Relaxed structures: MnCo4Al2In

In MnCo4Al2In, every Al atom was replaced by Ga, Cd or Tl. Each began in the structure of MnCo4Al2In, and the atoms and the lattice relaxed within its symmetry.

MnCo4Al2In (Pmmm), spin-polarized, relaxed in PBEsol:
{"group": "Pmmm", "cell": {"a": 2.911, "b": 4.087, "c": 8.134}, "sites": [["Al", "2r", 0, 0.5, 0.239], ["Co", "1f", 0.5, 0.5, 0], ["Co", "1h", 0.5, 0.5, 0.5], ["Co", "2s", 0.5, 0, 0.2331], ["In", "1c", 0, 0, 0.5], ["Mn", "1a", 0, 0, 0]]}

MnCo4InGa2 (Pmmm), spin-polarized, relaxed in r2SCAN (doubtful):
{"group": "Pmmm", "cell": {"a": 3.042, "b": 4.073, "c": 8.161}, "sites": [["Co", "1f", 0.5, 0.5, 0], ["Co", "1h", 0.5, 0.5, 0.5], ["Co", "2s", 0.5, 0, 0.2407], ["Ga", "2r", 0, 0.5, 0.2344], ["In", "1c", 0, 0, 0.5], ["Mn", "1a", 0, 0, 0]]}

MnCo4Cd2In (Pmmm), spin-polarized, relaxed in r2SCAN (doubtful):
{"group": "Pmmm", "cell": {"a": 2.996, "b": 4.397, "c": 8.849}, "sites": [["Cd", "2r", 0, 0.5, 0.2446], ["Co", "1f", 0.5, 0.5, 0], ["Co", "1h", 0.5, 0.5, 0.5], ["Co", "2s", 0.5, 0, 0.2315], ["In", "1c", 0, 0, 0.5], ["Mn", "1a", 0, 0, 0]]}

MnCo4Tl2In (Pmmm), spin-polarized, relaxed in r2SCAN (doubtful):
{"group": "Pmmm", "cell": {"a": 3.254, "b": 4.29, "c": 8.777}, "sites": [["Co", "1f", 0.5, 0.5, 0], ["Co", "1h", 0.5, 0.5, 0.5], ["Co", "2s", 0.5, 0, 0.2312], ["In", "1c", 0, 0, 0.5], ["Mn", "1a", 0, 0, 0], ["Tl", "2r", 0, 0.5, 0.2403]]}

MnCo4Cd2In (Pmmm), held on the lattice of MnCo4Al2In, spin-polarized, relaxed in PBEsol:
{"group": "Pmmm", "cell": {"a": 2.911, "b": 4.087, "c": 8.134}, "sites": [["Cd", "2r", 0, 0.5, 0.2455], ["Co", "1f", 0.5, 0.5, 0], ["Co", "1h", 0.5, 0.5, 0.5], ["Co", "2s", 0.5, 0, 0.2271], ["In", "1c", 0, 0, 0.5], ["Mn", "1a", 0, 0, 0]]}

MnCo4Cd2In (Pmmm), held on the lattice of MnCo4Al2In, spin-polarized, relaxed in r2SCAN (doubtful):
{"group": "Pmmm", "cell": {"a": 2.999, "b": 4.082, "c": 8.166}, "sites": [["Cd", "2r", 0, 0.5, 0.2444], ["Co", "1f", 0.5, 0.5, 0], ["Co", "1h", 0.5, 0.5, 0.5], ["Co", "2s", 0.5, 0, 0.2345], ["In", "1c", 0, 0, 0.5], ["Mn", "1a", 0, 0, 0]]}
